Relaxed structures: VRh2Pt

In VRh2Pt, every Pt atom was replaced by Pd or Ir. Each began in the structure of VRh2Pt, and the atoms and the lattice relaxed within its symmetry.

VRh2Pt (P4/mmm), relaxed in r2SCAN (our DFT code):
{"group": "P4/mmm", "cell": {"a": 3.828, "c": 3.77}, "sites": [["Pt", "1c", 0.5, 0.5, 0], ["Rh", "2e", 0, 0.5, 0.5], ["V", "1a", 0, 0, 0]]}

VRh2Pt (P4/mmm), relaxed in PBEsol (our DFT code):
{"group": "P4/mmm", "cell": {"a": 3.807, "c": 3.753}, "sites": [["Pt", "1c", 0.5, 0.5, 0], ["Rh", "2e", 0, 0.5, 0.5], ["V", "1a", 0, 0, 0]]}

VRh2Pt (P4/mmm), relaxed in OFR2 (VASP):
{"group": "P4/mmm", "cell": {"a": 3.815, "c": 3.758}, "sites": [["Pt", "1c", 0.5, 0.5, 0], ["Rh", "2e", 0, 0.5, 0.5], ["V", "1a", 0, 0, 0]]}

VRh2Pt (P4/mmm), relaxed in LAK (VASP):
{"group": "P4/mmm", "cell": {"a": 3.88, "c": 3.817}, "sites": [["Pt", "1c", 0.5, 0.5, 0], ["Rh", "2e", 0, 0.5, 0.5], ["V", "1a", 0, 0, 0]]}

VRh2Pd (P4/mmm), relaxed in PBEsol (our DFT code):
{"group": "P4/mmm", "cell": {"a": 3.816, "c": 3.705}, "sites": [["Pd", "1c", 0.5, 0.5, 0], ["Rh", "2e", 0, 0.5, 0.5], ["V", "1a", 0, 0, 0]]}

VRh2Ir (P4/mmm), relaxed in OFR2 (VASP):
{"group": "P4/mmm", "cell": {"a": 3.76, "c": 3.804}, "sites": [["Ir", "1c", 0.5, 0.5, 0], ["Rh", "2e", 0, 0.5, 0.5], ["V", "1a", 0, 0, 0]]}

VRh2Ir (P4/mmm), relaxed in LAK (VASP):
{"group": "P4/mmm", "cell": {"a": 3.809, "c": 3.878}, "sites": [["Ir", "1c", 0.5, 0.5, 0], ["Rh", "2e", 0, 0.5, 0.5], ["V", "1a", 0, 0, 0]]}
